Relaxed structures: TiPbO4

One point defect at a time was put into TiPbO4: O vacancy (next to 1 Pb and 2 Ti); Ti vacancy. The perfect cell has 24 atoms. Its lattice was held, and the atoms relaxed.

TiPbO4 (I41md), relaxed in r2SCAN:
{"group": "I4_1md", "cell": {"a": 6.743, "c": 6.41}, "sites": [["O", "8b", 0, 0.1895, 0.2743], ["O", "8b", 0, 0.1979, 0.7287], ["Pb", "4a", 0, 0, 0.0001], ["Ti", "4a", 0, 0, 0.5054]]}

TiPbO4 (I41md), relaxed in PBEsol:
{"group": "I4_1md", "cell": {"a": 6.748, "c": 6.403}, "sites": [["O", "8b", 0, 0.1888, 0.2754], ["O", "8b", 0, 0.1982, 0.7272], ["Pb", "4a", 0, 0, 0.9997], ["Ti", "4a", 0, 0, 0.5066]]}

TiPbO4 (I41md), relaxed in r2SCAN+rVV10:
{"group": "I4_1md", "cell": {"a": 6.719, "c": 6.407}, "sites": [["O", "8b", 0, 0.1896, 0.2742], ["O", "8b", 0, 0.1983, 0.7288], ["Pb", "4a", 0, 0, 0], ["Ti", "4a", 0, 0, 0.5055]]}

A neutral O vacancy (next to 1 Pb and 2 Ti) in TiPbO4 (I41md), 24-atom cell, relaxed in r2SCAN:
23
Lattice="0 0 -6.4101 0 6.7433 0 6.7433 0 0" pbc="T T T"
O 1.32 0.012 -6.334
O 5.423 0.012 -6.334
Pb 0 2.647 -6.012
O 3.372 1.358 -5.047
O 3.372 5.551 -4.995
Ti 0 6.32 -4.925
Pb 3.372 3.461 -4.812
O 0 4.594 -4.598
O 1.243 0.093 -3.494
O 5.5 0.093 -3.494
Pb 3.372 0.132 -3.275
O 1.991 3.397 -3.119
O 4.752 3.397 -3.119
Ti 0 3.562 -2.886
O 0 2.085 -1.774
Pb 0 0.015 -1.698
O 0 4.691 -1.571
O 3.372 5.502 -1.557
O 3.372 1.382 -1.507
Ti 3.372 3.431 -1.522
O 2.076 3.452 -0.193
O 4.667 3.452 -0.193
Ti 3.372 0.017 -0.095

A neutral O vacancy (next to 1 Pb and 2 Ti) in TiPbO4 (I41md), 24-atom cell, relaxed in PBEsol:
23
Lattice="0 0 -6.4029 0 6.748 0 6.748 0 0" pbc="T T T"
O 1.321 0.014 -6.318
O 5.427 0.014 -6.318
Pb 0 2.645 -6.012
O 3.374 1.357 -5.05
O 3.374 5.561 -4.997
Ti 0 6.318 -4.924
Pb 3.374 3.465 -4.807
O 0 4.587 -4.582
O 1.238 0.095 -3.501
O 5.51 0.095 -3.501
Pb 3.374 0.134 -3.269
O 1.994 3.404 -3.103
O 4.754 3.404 -3.103
Ti 0 3.568 -2.882
O 0 2.086 -1.788
Pb 0 0.01 -1.695
O 0 4.684 -1.553
O 3.374 1.387 -1.497
Ti 3.374 3.436 -1.527
O 3.374 5.506 -1.547
O 2.077 3.453 -0.2
O 4.671 3.453 -0.2
Ti 3.374 0.02 -0.099

A neutral O vacancy (next to 1 Pb and 2 Ti) in TiPbO4 (I41md), 24-atom cell, relaxed in r2SCAN+rVV10:
23
Lattice="0 0 -6.4069 0 6.7187 0 6.7187 0 0" pbc="T T T"
O 1.319 0.008 -6.333
O 5.4 0.008 -6.333
Pb 0 2.628 -5.996
O 3.359 1.356 -5.051
O 3.359 5.533 -4.988
Ti 0 6.299 -4.928
Pb 3.359 3.451 -4.812
O 0 4.574 -4.595
O 1.239 0.101 -3.496
O 5.479 0.101 -3.496
Pb 3.359 0.141 -3.274
O 1.983 3.377 -3.117
O 4.736 3.377 -3.117
Ti 0 3.542 -2.884
O 0 2.074 -1.76
Pb 0 0.011 -1.701
O 0 4.671 -1.566
O 3.359 5.479 -1.564
O 3.359 1.381 -1.504
Ti 3.359 3.424 -1.522
O 2.062 3.445 -0.192
O 4.657 3.445 -0.192
Ti 3.359 0.017 -0.097

A neutral Ti vacancy in TiPbO4 (I41md), 24-atom cell, spin-polarized, relaxed in r2SCAN:
23
Lattice="0 0 -6.4101 0 6.7433 0 6.7433 0 0" pbc="T T T"
Pb 0 3.372 -6.405
Ti 3.372 0 -6.327
O 3.372 1.294 -4.952
O 3.372 5.45 -4.952
Pb 3.372 3.372 -4.757
O 0 2.222 -4.617
O 0 4.521 -4.617
O 1.365 0 -3.346
O 5.378 0 -3.346
Pb 3.372 0 -3.177
Ti 0 3.372 -3.12
O 2.063 3.372 -2.997
O 4.68 3.372 -2.997
Pb 0 0 -1.773
O 0 2.091 -1.7
O 0 4.653 -1.7
Ti 3.372 3.372 -1.582
O 3.372 1.375 -1.395
O 3.372 5.369 -1.395
O 1.522 0 -0.283
O 5.221 0 -0.283
O 2.105 3.372 -0.118
O 4.639 3.372 -0.118

A neutral Ti vacancy in TiPbO4 (I41md), 24-atom cell, spin-polarized, relaxed in PBEsol:
23
Lattice="0 0 -6.4029 0 6.748 0 6.748 0 0" pbc="T T T"
Ti 3.374 0 -6.361
Pb 0 3.374 -6.367
O 3.374 1.283 -4.953
O 3.374 5.465 -4.953
Pb 3.374 3.374 -4.742
O 0 2.207 -4.579
O 0 4.541 -4.579
O 1.346 0 -3.407
O 5.402 0 -3.407
Pb 3.374 0 -3.154
Ti 0 3.374 -3.095
O 2.055 3.374 -2.985
O 4.693 3.374 -2.985
Pb 0 0 -1.782
O 0 2.096 -1.686
O 0 4.652 -1.686
Ti 3.374 3.374 -1.579
O 3.374 1.391 -1.405
O 3.374 5.357 -1.405
O 1.522 0 -0.28
O 5.226 0 -0.28
O 2.105 3.374 -0.107
O 4.643 3.374 -0.107

A neutral Ti vacancy in TiPbO4 (I41md), 24-atom cell, spin-polarized, relaxed in r2SCAN+rVV10:
23
Lattice="0 0 -6.4069 0 6.7187 0 6.7187 0 0" pbc="T T T"
Pb 0 3.359 -6.399
Ti 3.359 0 -6.325
O 3.359 1.29 -4.948
O 3.359 5.429 -4.948
Pb 3.359 3.359 -4.754
O 0 2.203 -4.615
O 0 4.516 -4.615
O 1.355 0 -3.357
O 5.364 0 -3.357
Pb 3.359 0 -3.173
Ti 0 3.359 -3.122
O 2.053 3.359 -2.997
O 4.666 3.359 -2.997
Pb 0 0 -1.774
O 0 2.084 -1.698
O 0 4.635 -1.698
Ti 3.359 3.359 -1.581
O 3.359 1.368 -1.394
O 3.359 5.351 -1.394
O 1.507 0 -0.271
O 5.212 0 -0.271
O 2.097 3.359 -0.117
O 4.622 3.359 -0.117
